Computed properties of MnCr2B4 (Immm)

MnCr2B4 was derived from VCr2B4 (Immm) by replacing V by Mn.

VASP relaxed the cell in r2SCAN, with PBE PAW potentials (B, Cr, Mn_pv), a 520 eV cutoff, Gaussian smearing of 0.1 eV. A copy was also relaxed with PBEsol (VASP) and the machine-learned potential MACE-MPA-0.

Computing times, on virtual CPUs of a shared Intel Xeon server
Method | k-points | One run
r2SCAN (VASP) | 13×13×13 | not given
r2SCAN (GPAW) | 13×13×13 | 46 min on 8 CPUs
PBEsol (VASP) | 13×13×13 | not given
RPA@PBEsol (VASP) | n/a | not given
MACE-MPA-0 | n/a | under 1 s on 1 CPU
One run is the wall time to compute the 7-atom cell from scratch, at fixed geometry with those k-points, plus any analysis of its bands, orbitals and charges, which differs between methods. The RPA's time for a cell covers about twenty starts of its program, on the primitive cell and several k-meshes, which count as one run.

r2SCAN tends to overstate a metal's moments. The formation energy's elemental references include antiferromagnetic fcc Mn. The density of states is a broadened average over interpolated bands, and can be 20% or more from the value at the Fermi level itself. Bulk MnCr2B4 was computed with parallel spins. At its relaxed geometry under PBEsol, one antiparallel start ends about 160 meV per magnetic atom higher, and no other order was tried. That test may not hold for r2SCAN, which finds much larger moments.

Property | r2SCAN | PBEsol | MACE-MPA-0
Formation energy (eV/atom) | −0.312 | −0.458 | −0.434
Spin moment per atom (μB) | 0.50 | 0.18 | n/a
Volume per atom (Å³) | 8.04 | 7.77 | 7.81
Bulk modulus (GPa) | n/a | n/a | 287
Density of states at E_F (states/eV per atom) | 0.50 | 0.64 | n/a

It has no band gap in r2SCAN, and the states at the Fermi level are mainly Cr d and Mn d.

At 0 K, MACE-MPA-0 finds no imaginary vibration in a supercell of 28 atoms. The RPA's numerical error is about 5 meV per atom in a crystal with a clear gap and 15 in one without (40 in a magnetic metal), or at times three times that, so it doesn't resolve smaller differences. Its formation energies count from magnetic elements whose own energies can be 0.1 to 0.2 eV per atom off. In RPA@PBEsol (VASP), at the r2SCAN geometry and so with some strain energy, this crystal's formation energy from the elements is −0.372 eV/atom.

The crystal is orthorhombic, Immm (No. 71), with a = 2.942 Å, b = 2.955 Å, c = 12.941 Å. Its sites are B 4i (0, 0, 0.4338), 4j (1/2, 0, 0.1412); Mn 2a (0, 0, 0); Cr 4j (0, 1/2, 0.1865).